Relaxed structures: AuAg3

The amount of Pt in AuAg3 was varied, by putting it in place of one Au atom in cells of 36 and 16 atoms. In each cell the atoms and the lattice relaxed.

Pt substituting for Au in AuAg3 (P-6m2), 11.1% Pt, relaxed in PBEsol (VASP):
{"group": "P-6m2", "cell": {"a": 8.596, "c": 9.368}, "sites": [["Ag", "3j", 0.2218, 0.4436, 0], ["Ag", "3j", 0.2223, 0.1111, 0], ["Ag", "3j", 0.5555, 0.111, 0], ["Ag", "6n", 0.1105, 0.2209, 0.249], ["Ag", "6n", 0.1111, 0.5556, 0.2481], ["Ag", "6n", 0.4447, 0.2223, 0.2479], ["Au", "1d", "1/3", "2/3", 0.5], ["Au", "1f", "2/3", "1/3", 0.5], ["Au", "6m", 0.3317, 0, 0.5], ["Pt", "1b", 0, 0, 0.5]]}

Pt substituting for Au in AuAg3 (P-6m2), 25% Pt, relaxed in PBEsol (VASP):
{"group": "P-6m2", "cell": {"a": 5.71, "c": 9.385}, "sites": [["Ag", "1c", "1/3", "2/3", 0], ["Ag", "2i", "2/3", "1/3", 0.2478], ["Ag", "3j", 0.3332, 0.1666, 0], ["Ag", "6n", 0.166, 0.3319, 0.2498], ["Au", "3k", 0.5001, 0.0003, 0.5], ["Pt", "1b", 0, 0, 0.5]]}
